Relaxed structures: RbTlS

In RbTlS, one Rb atom in 12 was replaced by Na, Ba or Ra. All runs used one cell of 36 atoms, in which the atoms and the lattice relaxed.

Na substituting for Rb in RbTlS (R3m), 1 in 12, relaxed in HSE06:
36
Lattice="-8.7201 2.5215 -6.3791 2.1764 8.8126 6.3791 10.9089 -1.2578 -6.39" pbc="T T T"
Na 2.177 1.257 -11.819
Tl 2.209 3.87 -9.335
Rb -4.401 2.506 -6.362
Rb 4.326 2.498 -6.43
Rb -0.012 2.571 -6.448
Rb -2.189 6.293 -6.368
Rb 2.234 6.374 -6.386
S 6.525 3.767 -4.496
S 4.382 -0.015 -4.434
S -6.581 3.756 -4.383
S -2.177 3.777 -4.391
S 2.177 3.802 -4.434
S -0.003 7.554 -4.423
S 8.769 -0.015 -4.337
S 4.371 7.601 -4.337
Tl -2.077 1.214 -3
Tl 2.126 1.227 -3.025
Tl 6.485 1.292 -3.03
Tl 0.016 5.036 -3.013
Tl 4.361 4.971 -3.03
Tl 8.677 5.009 -3.017
Tl -4.338 5.052 -2.994
Tl -2.175 8.829 -3.013
Tl 6.632 8.79 -2.956
Tl 2.108 8.773 -2.943
Rb 4.397 7.517 -0.069
Rb -2.139 3.708 -0.007
Rb 2.146 3.748 0.017
Rb -0.049 7.528 -0.019
Rb -4.402 7.628 -0.007
Rb 8.814 7.56 -0.007
S 2.194 8.823 1.842
S 4.358 5.039 1.988
S -0.016 5.053 2.002
S -2.176 8.794 2.002
Tl 2.189 6.407 3.379

Na substituting for Rb in RbTlS (R3m), 1 in 12, relaxed in PBEsol:
36
Lattice="-8.5388 2.4671 -6.2308 2.1329 8.6284 6.2308 10.6758 -1.2333 -6.2338" pbc="T T T"
Na 2.129 1.229 -11.871
Tl 2.152 3.702 -9.121
Rb -4.277 2.431 -6.277
Rb 0.006 2.514 -6.262
Rb 2.146 6.183 -6.291
Rb 4.235 2.445 -6.225
S -6.456 3.67 -4.37
S 8.595 -0.023 -4.34
S -2.15 3.69 -4.254
S 6.393 3.691 -4.317
S 0 7.397 -4.31
S 4.277 7.455 -4.34
S 4.285 -0.014 -4.236
S 2.131 3.717 -4.236
Tl -2.038 1.183 -2.861
Tl 2.054 1.186 -2.856
Tl 6.444 1.227 -2.914
Tl -4.323 4.901 -2.903
Tl 8.509 4.913 -2.872
Tl -0.016 4.96 -2.881
Tl 4.284 4.967 -2.914
Tl -2.118 8.602 -2.881
Tl 2.125 8.624 -2.891
Tl 6.414 8.641 -2.89
Rb -2.106 3.692 -0.054
Rb -4.261 7.426 -0.054
Rb 8.561 7.396 -0.061
Rb 2.1 3.708 -0.047
Rb 6.385 3.687 -0.016
Rb -0.024 7.383 -0.031
Rb 4.313 7.377 -0.032
S 2.148 8.637 1.839
S -0.003 4.944 1.993
S 4.254 4.921 1.977
S -2.126 8.621 1.993
Tl 2.139 6.272 3.37

Na substituting for Rb in RbTlS (R3m), 1 in 12, relaxed in r2SCAN:
36
Lattice="-8.6498 2.5001 -6.3214 2.1597 8.741 6.3214 10.8184 -1.2481 -6.329" pbc="T T T"
Na 2.153 1.243 -11.859
Tl 2.196 3.796 -9.239
Rb -4.347 2.472 -6.358
Rb 4.282 2.472 -6.356
Rb -0.003 2.559 -6.395
Rb 2.206 6.297 -6.376
S -6.537 3.72 -4.397
S 6.477 3.739 -4.43
S -0.002 7.493 -4.39
S 4.344 -0.018 -4.341
S 8.705 -0.019 -4.338
S -2.17 3.737 -4.325
S 2.156 3.771 -4.341
S 4.336 7.548 -4.338
Tl 6.475 1.272 -2.967
Tl 4.339 4.972 -2.967
Tl -2.049 1.194 -2.926
Tl 2.088 1.205 -2.935
Tl -4.346 4.985 -2.94
Tl -0.003 5.018 -2.944
Tl 8.607 4.969 -2.939
Tl -2.146 8.73 -2.944
Tl 2.111 8.713 -2.91
Tl 6.545 8.744 -2.917
Rb -2.121 3.701 -0.05
Rb 4.374 7.459 -0.074
Rb 8.716 7.503 -0.055
Rb -4.345 7.553 -0.05
Rb 2.127 3.74 -0.036
Rb 6.464 3.732 -0.016
Rb -0.042 7.47 -0.036
S 2.182 8.754 1.83
S -0.007 5.011 2.012
S 4.311 4.993 1.997
S -2.154 8.729 2.012
Tl 2.17 6.37 3.395

Ba substituting for Rb in RbTlS (R3m), 1 in 12, spin-polarized, relaxed in HSE06:
36
Lattice="-8.9477 2.6401 -6.1765 2.1875 9.0689 6.1765 11.2234 -1.3262 -6.2328" pbc="T T T"
Tl 2.125 3.824 -9.243
Rb 4.413 2.548 -6.38
Rb 2.176 6.465 -6.167
Rb -4.335 2.644 -6.069
Rb -0.032 2.465 -5.908
Rb -2.23 6.518 -5.931
S 9.273 -0.14 -4.732
S 4.515 8.101 -4.732
S 6.667 3.849 -4.486
S -6.781 3.891 -4.408
S 4.519 0.086 -4.303
S 2.334 3.87 -4.303
S 0.075 7.849 -4.099
S -2.195 3.925 -4.01
S -4.458 7.846 -4.01
Tl 6.562 8.997 -3.066
Tl 2.52 9.261 -3.079
Tl 8.833 5.1 -3.001
Tl 6.478 1.566 -2.86
Tl 4.595 4.827 -2.86
Tl -4.568 5.169 -2.881
Tl -2.47 1.177 -2.787
Tl 0.148 5.224 -2.824
Tl -2.162 9.225 -2.824
Tl 2.746 1.585 -2.724
Ba 0.181 0.104 -0.239
Rb -2.302 3.887 -0.156
Rb -4.545 7.772 -0.156
Rb 8.874 7.721 0.01
Rb -0.045 7.78 0.033
Rb 2.31 3.993 0.108
Rb 4.307 7.808 0.268
S -0.14 5.14 1.877
S -2.379 9.018 1.877
S 1.968 8.942 2.288
Tl 1.972 6.341 3.389

Ba substituting for Rb in RbTlS (R3m), 1 in 12, spin-polarized, relaxed in PBEsol:
36
Lattice="-8.6552 2.5176 -6.1574 2.1473 8.7544 6.1574 10.8309 -1.2615 -6.1748" pbc="T T T"
Tl 2.085 3.689 -9.094
Rb 4.258 2.458 -6.249
Rb 2.108 6.199 -6.222
Rb -4.208 2.53 -6.119
Rb -0.035 2.459 -6.038
Rb -2.198 6.246 -6.004
S 8.821 -0.086 -4.523
S 4.336 7.683 -4.523
S -6.579 3.716 -4.375
S 6.465 3.733 -4.394
S 4.345 0.035 -4.22
S 2.203 3.745 -4.22
S 0.05 7.544 -4.195
S -2.145 3.749 -4.018
S -4.333 7.54 -4.018
Tl 2.285 8.834 -2.953
Tl 6.432 1.386 -2.878
Tl 4.416 4.877 -2.878
Tl 8.557 4.941 -2.884
Tl 6.385 8.716 -2.936
Tl -2.247 1.175 -2.763
Tl -4.444 4.949 -2.827
Tl 0.114 5.059 -2.793
Tl -2.069 8.841 -2.793
Tl 2.371 1.369 -2.746
Ba 0.065 0.038 -0.098
Rb -2.163 3.789 -0.138
Rb -4.308 7.504 -0.138
Rb 8.57 7.48 -0.065
Rb 2.234 3.845 0.038
Rb 0.01 7.521 0.043
Rb 4.26 7.495 0.119
S -0.057 4.98 1.947
S -2.224 8.733 1.947
S 2.097 8.725 2.122
Tl 2.041 6.221 3.394

Ba substituting for Rb in RbTlS (R3m), 1 in 12, spin-polarized, relaxed in r2SCAN:
36
Lattice="-8.8549 2.599 -6.1422 2.1766 8.9681 6.1422 11.0958 -1.3053 -6.1819" pbc="T T T"
Tl 2.081 3.781 -9.122
Rb 4.364 2.519 -6.347
Rb 2.138 6.376 -6.189
Rb -4.3 2.61 -6.065
Rb -0.037 2.456 -5.959
Rb -2.206 6.438 -5.949
S 9.116 -0.123 -4.643
S 4.451 7.956 -4.643
S 6.606 3.814 -4.428
S 4.465 0.067 -4.262
S -6.719 3.832 -4.337
S 2.29 3.833 -4.262
S 0.074 7.754 -4.089
S -2.172 3.869 -3.995
S -4.413 7.752 -3.995
Tl 6.491 8.88 -2.98
Tl 2.45 9.126 -3.001
Tl 8.742 5.047 -2.924
Tl -2.402 1.187 -2.753
Tl 6.437 1.522 -2.809
Tl 4.537 4.814 -2.809
Tl -4.521 5.101 -2.833
Tl 0.156 5.16 -2.78
Tl -2.132 9.122 -2.78
Tl 2.65 1.53 -2.694
Ba 0.147 0.085 -0.225
Rb -2.257 3.863 -0.177
Rb -4.461 7.681 -0.177
Rb 8.768 7.632 -0.047
Rb -0.016 7.702 0.001
Rb 2.287 3.939 0.078
Rb 4.285 7.708 0.183
S -0.119 5.089 1.895
S -2.331 8.919 1.895
S 2.019 8.877 2.24
Tl 2.003 6.294 3.389

Ra substituting for Rb in RbTlS (R3m), 1 in 12, spin-polarized, relaxed in HSE06:
36
Lattice="-8.9696 2.6057 -6.2052 2.2282 9.0707 6.2052 11.2378 -1.2962 -6.2385" pbc="T T T"
Tl 2.122 3.802 -9.264
Rb 4.452 2.57 -6.381
Rb 2.17 6.463 -6.186
Rb -4.326 2.624 -6.093
Rb -2.24 6.491 -5.967
Rb 0.011 2.424 -5.829
S 9.246 -0.113 -4.708
S 4.525 8.064 -4.708
S 6.71 3.874 -4.488
S -6.786 3.866 -4.422
S 4.579 0.108 -4.298
S 2.382 3.911 -4.298
S 0.07 7.825 -4.115
S -2.199 3.905 -4.027
S -4.459 7.82 -4.027
Tl 6.581 9.007 -3.059
Tl 2.527 9.243 -3.068
Tl 8.862 5.117 -3.007
Tl 6.608 1.543 -2.903
Tl 4.64 4.951 -2.903
Tl -4.575 5.143 -2.9
Tl -2.56 1.161 -2.811
Tl 0.153 5.221 -2.835
Tl -2.144 9.198 -2.835
Tl 2.935 1.694 -2.669
Ra 0.178 0.103 -0.331
Rb -2.301 3.869 -0.177
Rb -4.541 7.749 -0.177
Rb 8.91 7.718 0.019
Rb -0.048 7.756 0.036
Rb 2.338 4.012 0.112
Rb 4.333 7.868 0.376
S -0.143 5.105 1.861
S -2.392 9 1.861
S 1.909 8.887 2.334
Tl 1.954 6.273 3.394

Ra substituting for Rb in RbTlS (R3m), 1 in 12, spin-polarized, relaxed in PBEsol:
36
Lattice="-8.6764 2.5149 -6.1582 2.1602 8.7714 6.1582 10.8577 -1.2556 -6.1742" pbc="T T T"
Tl 2.081 3.683 -9.104
Rb 4.294 2.479 -6.259
Rb 2.093 6.214 -6.215
Rb -4.212 2.54 -6.124
Rb -0.017 2.416 -5.968
Rb -2.187 6.262 -6.021
S 8.823 -0.08 -4.528
S 4.342 7.681 -4.528
S -6.584 3.723 -4.369
S 6.494 3.749 -4.371
S 4.388 0.048 -4.23
S 2.235 3.776 -4.23
S 0.054 7.555 -4.17
S -2.148 3.768 -4.038
S -4.327 7.542 -4.038
Tl 2.31 8.858 -2.953
Tl 6.495 1.372 -2.883
Tl 4.436 4.939 -2.883
Tl 8.598 4.964 -2.902
Tl 6.39 8.732 -2.946
Tl -2.363 1.211 -2.766
Tl -4.447 4.957 -2.841
Tl 0.118 5.063 -2.791
Tl -2.073 8.857 -2.791
Tl 2.495 1.441 -2.733
Ra 0.073 0.042 -0.234
Rb -2.19 3.793 -0.146
Rb -4.327 7.494 -0.146
Rb 8.588 7.477 -0.057
Rb 2.254 3.854 0.034
Rb 0.04 7.548 0.071
Rb 4.244 7.549 0.19
S -0.069 4.965 1.905
S -2.251 8.745 1.905
S 2.074 8.722 2.284
Tl 2.027 6.119 3.392

Ra substituting for Rb in RbTlS (R3m), 1 in 12, spin-polarized, relaxed in r2SCAN:
36
Lattice="-8.8802 2.5616 -6.1723 2.2217 8.9713 6.1723 11.1116 -1.2733 -6.1845" pbc="T T T"
Tl 2.079 3.76 -9.146
Rb 4.405 2.543 -6.351
Rb 2.13 6.384 -6.19
Rb -4.28 2.586 -6.089
Rb -2.212 6.412 -5.982
Rb 0.011 2.405 -5.875
S 9.096 -0.095 -4.617
S 4.465 7.925 -4.617
S -6.714 3.812 -4.356
S 6.644 3.836 -4.42
S 4.532 0.093 -4.262
S 2.346 3.879 -4.262
S 0.07 7.729 -4.079
S -2.171 3.848 -4.013
S -4.411 7.728 -4.013
Tl 6.517 8.892 -2.973
Tl 2.464 9.111 -2.984
Tl -4.524 5.077 -2.855
Tl 8.772 5.065 -2.932
Tl -2.516 1.163 -2.781
Tl 6.576 1.492 -2.85
Tl 4.58 4.949 -2.85
Tl 0.161 5.141 -2.784
Tl -2.126 9.102 -2.784
Tl 2.876 1.661 -2.63
Ra 0.158 0.091 -0.327
Rb -2.27 3.836 -0.201
Rb -4.472 7.649 -0.201
Rb 8.815 7.624 -0.018
Rb -0.022 7.676 -0.007
Rb 2.321 3.972 0.084
Rb 4.31 7.778 0.298
S -0.131 5.047 1.866
S -2.353 8.896 1.866
S 1.942 8.81 2.297
Tl 1.971 6.211 3.391
